Relaxed structures: ZrTi6PtSi8

A uniaxial stress strained ZrTi6PtSi8 along [001]. Positive strain is tensile. Indices refer to the conventional cell of the ordered crystal (Pm). The atoms and the rest of the lattice relaxed, so that the only stress is the imposed one.

ZrTi6PtSi8 (Pm), relaxed in PBEsol (VASP):
{"group": "Pm", "cell": {"a": 5.008, "b": 3.684, "c": 12.9, "beta": 91.25}, "sites": [["Pt", "1a", 0.6103, 0, 0.1783], ["Si", "1a", 0.1378, 0, 0.2263], ["Si", "1a", 0.1547, 0, 0.7228], ["Si", "1a", 0.3522, 0, 0.4751], ["Si", "1a", 0.3643, 0, 0.9802], ["Si", "1b", 0.6437, 0.5, 0.519], ["Si", "1b", 0.6446, 0.5, 0.0376], ["Si", "1b", 0.8423, 0.5, 0.27], ["Si", "1b", 0.861, 0.5, 0.7628], ["Ti", "1a", 0.6323, 0, 0.6569], ["Ti", "1a", 0.8637, 0, 0.4099], ["Ti", "1b", 0.1313, 0.5, 0.5825], ["Ti", "1b", 0.1486, 0.5, 0.0935], ["Ti", "1b", 0.3515, 0.5, 0.3372], ["Ti", "1b", 0.3826, 0.5, 0.8377], ["Zr", "1a", 0.8791, 0, 0.9102]]}

ZrTi6PtSi8 (Pm), +0.75% uniaxial strain along [001], relaxed in r2SCAN (VASP):
{"group": "Pm", "cell": {"a": 5.011, "b": 3.673, "c": 13.215, "beta": 90.78}, "sites": [["Pt", "1a", 0.6174, 0, 0.1845], ["Si", "1a", 0.1425, 0, 0.2264], ["Si", "1a", 0.1502, 0, 0.7216], ["Si", "1a", 0.3556, 0, 0.4759], ["Si", "1a", 0.3623, 0, 0.9784], ["Si", "1b", 0.6377, 0.5, 0.038], ["Si", "1b", 0.6438, 0.5, 0.5186], ["Si", "1b", 0.848, 0.5, 0.2716], ["Si", "1b", 0.8585, 0.5, 0.7615], ["Ti", "1a", 0.6299, 0, 0.6556], ["Ti", "1a", 0.8692, 0, 0.4102], ["Ti", "1b", 0.1301, 0.5, 0.5826], ["Ti", "1b", 0.1445, 0.5, 0.0931], ["Ti", "1b", 0.3543, 0.5, 0.3395], ["Ti", "1b", 0.3791, 0.5, 0.8352], ["Zr", "1a", 0.877, 0, 0.9074]]}

ZrTi6PtSi8 (Pm), +0.75% uniaxial strain along [001], relaxed in PBEsol (VASP):
{"group": "Pm", "cell": {"a": 4.999, "b": 3.672, "c": 12.995, "beta": 91.14}, "sites": [["Pt", "1a", 0.6124, 0, 0.1791], ["Si", "1a", 0.1395, 0, 0.2264], ["Si", "1a", 0.1544, 0, 0.7226], ["Si", "1a", 0.3524, 0, 0.4752], ["Si", "1a", 0.363, 0, 0.98], ["Si", "1b", 0.6436, 0.5, 0.0375], ["Si", "1b", 0.6443, 0.5, 0.5189], ["Si", "1b", 0.8432, 0.5, 0.2706], ["Si", "1b", 0.8595, 0.5, 0.7624], ["Ti", "1a", 0.6319, 0, 0.6563], ["Ti", "1a", 0.8649, 0, 0.41], ["Ti", "1b", 0.1312, 0.5, 0.5827], ["Ti", "1b", 0.1475, 0.5, 0.0936], ["Ti", "1b", 0.3523, 0.5, 0.3378], ["Ti", "1b", 0.3817, 0.5, 0.8376], ["Zr", "1a", 0.8783, 0, 0.9093]]}

ZrTi6PtSi8 (Pm), +1.5% uniaxial strain along [001], relaxed in r2SCAN (VASP):
{"group": "Pm", "cell": {"a": 5.004, "b": 3.663, "c": 13.313, "beta": 90.62}, "sites": [["Pt", "1a", 0.6199, 0, 0.1873], ["Si", "1a", 0.1444, 0, 0.2265], ["Si", "1a", 0.1493, 0, 0.7211], ["Si", "1a", 0.3559, 0, 0.4762], ["Si", "1a", 0.3611, 0, 0.9774], ["Si", "1b", 0.636, 0.5, 0.038], ["Si", "1b", 0.6445, 0.5, 0.5185], ["Si", "1b", 0.8501, 0.5, 0.2725], ["Si", "1b", 0.8568, 0.5, 0.7609], ["Ti", "1a", 0.6293, 0, 0.655], ["Ti", "1a", 0.8707, 0, 0.4103], ["Ti", "1b", 0.1299, 0.5, 0.5827], ["Ti", "1b", 0.1433, 0.5, 0.0928], ["Ti", "1b", 0.3553, 0.5, 0.3404], ["Ti", "1b", 0.3776, 0.5, 0.8341], ["Zr", "1a", 0.8757, 0, 0.9063]]}

ZrTi6PtSi8 (Pm), +1.5% uniaxial strain along [001], relaxed in PBEsol (VASP):
{"group": "Pm", "cell": {"a": 4.99, "b": 3.661, "c": 13.092, "beta": 91.01}, "sites": [["Pt", "1a", 0.6145, 0, 0.1802], ["Si", "1a", 0.1411, 0, 0.2265], ["Si", "1a", 0.154, 0, 0.7225], ["Si", "1a", 0.3527, 0, 0.4754], ["Si", "1a", 0.3617, 0, 0.9796], ["Si", "1b", 0.6425, 0.5, 0.0376], ["Si", "1b", 0.645, 0.5, 0.5187], ["Si", "1b", 0.8442, 0.5, 0.2712], ["Si", "1b", 0.8581, 0.5, 0.762], ["Ti", "1a", 0.6315, 0, 0.6558], ["Ti", "1a", 0.8662, 0, 0.41], ["Ti", "1b", 0.131, 0.5, 0.5829], ["Ti", "1b", 0.1463, 0.5, 0.0937], ["Ti", "1b", 0.3531, 0.5, 0.3384], ["Ti", "1b", 0.3807, 0.5, 0.8373], ["Zr", "1a", 0.8773, 0, 0.9084]]}

ZrTi6PtSi8 (Pm), +2.25% uniaxial strain along [001], relaxed in r2SCAN (VASP):
{"group": "Pm", "cell": {"a": 4.998, "b": 3.653, "c": 13.412, "beta": 90.45}, "sites": [["Pt", "1a", 0.6224, 0, 0.1902], ["Si", "1a", 0.1463, 0, 0.2266], ["Si", "1a", 0.1484, 0, 0.7206], ["Si", "1a", 0.3562, 0, 0.4765], ["Si", "1a", 0.36, 0, 0.9764], ["Si", "1b", 0.634, 0.5, 0.0379], ["Si", "1b", 0.6453, 0.5, 0.5184], ["Si", "1b", 0.8524, 0.5, 0.2735], ["Si", "1b", 0.8552, 0.5, 0.7603], ["Ti", "1a", 0.6287, 0, 0.6545], ["Ti", "1a", 0.8724, 0, 0.4105], ["Ti", "1b", 0.1297, 0.5, 0.5827], ["Ti", "1b", 0.1418, 0.5, 0.0925], ["Ti", "1b", 0.3566, 0.5, 0.3413], ["Ti", "1b", 0.376, 0.5, 0.8328], ["Zr", "1a", 0.8743, 0, 0.9053]]}

ZrTi6PtSi8 (Pm), +2.25% uniaxial strain along [001], relaxed in PBEsol (VASP):
{"group": "Pm", "cell": {"a": 4.982, "b": 3.65, "c": 13.188, "beta": 90.87}, "sites": [["Pt", "1a", 0.617, 0, 0.181], ["Si", "1a", 0.1431, 0, 0.2266], ["Si", "1a", 0.1534, 0, 0.7223], ["Si", "1a", 0.353, 0, 0.4756], ["Si", "1a", 0.3602, 0, 0.9792], ["Si", "1b", 0.6413, 0.5, 0.0376], ["Si", "1b", 0.6458, 0.5, 0.5187], ["Si", "1b", 0.8455, 0.5, 0.2718], ["Si", "1b", 0.8565, 0.5, 0.7617], ["Ti", "1a", 0.631, 0, 0.6553], ["Ti", "1a", 0.8676, 0, 0.4101], ["Ti", "1b", 0.1308, 0.5, 0.5831], ["Ti", "1b", 0.145, 0.5, 0.0937], ["Ti", "1b", 0.3543, 0.5, 0.339], ["Ti", "1b", 0.3795, 0.5, 0.8369], ["Zr", "1a", 0.8762, 0, 0.9076]]}

ZrTi6PtSi8 (Pm), +2.25% uniaxial strain along [001], other dimensions held, relaxed in r2SCAN (VASP):
{"group": "Pm", "cell": {"a": 5.02, "b": 3.683, "c": 13.412, "beta": 90.96}, "sites": [["Pt", "1a", 0.6184, 0, 0.1916], ["Si", "1a", 0.143, 0, 0.2266], ["Si", "1a", 0.1488, 0, 0.7207], ["Si", "1a", 0.3548, 0, 0.4764], ["Si", "1a", 0.3632, 0, 0.9765], ["Si", "1b", 0.637, 0.5, 0.0378], ["Si", "1b", 0.6443, 0.5, 0.5182], ["Si", "1b", 0.8501, 0.5, 0.2728], ["Si", "1b", 0.857, 0.5, 0.7604], ["Ti", "1a", 0.6287, 0, 0.6546], ["Ti", "1a", 0.8693, 0, 0.4101], ["Ti", "1b", 0.1303, 0.5, 0.5827], ["Ti", "1b", 0.1467, 0.5, 0.0927], ["Ti", "1b", 0.3542, 0.5, 0.341], ["Ti", "1b", 0.378, 0.5, 0.8328], ["Zr", "1a", 0.8761, 0, 0.9052]]}

ZrTi6PtSi8 (Pm), +2.25% uniaxial strain along [001], other dimensions held, relaxed in PBEsol (VASP):
{"group": "Pm", "cell": {"a": 5.008, "b": 3.684, "c": 13.189, "beta": 91.28}, "sites": [["Pt", "1a", 0.6138, 0, 0.182], ["Si", "1a", 0.1407, 0, 0.2264], ["Si", "1a", 0.1536, 0, 0.7224], ["Si", "1a", 0.3517, 0, 0.4754], ["Si", "1a", 0.3631, 0, 0.9793], ["Si", "1b", 0.6436, 0.5, 0.038], ["Si", "1b", 0.6448, 0.5, 0.5185], ["Si", "1b", 0.8438, 0.5, 0.271], ["Si", "1b", 0.858, 0.5, 0.7619], ["Ti", "1a", 0.6311, 0, 0.6554], ["Ti", "1a", 0.8647, 0, 0.4095], ["Ti", "1b", 0.1314, 0.5, 0.5831], ["Ti", "1b", 0.1488, 0.5, 0.0937], ["Ti", "1b", 0.3524, 0.5, 0.3387], ["Ti", "1b", 0.3809, 0.5, 0.8369], ["Zr", "1a", 0.8776, 0, 0.9077]]}
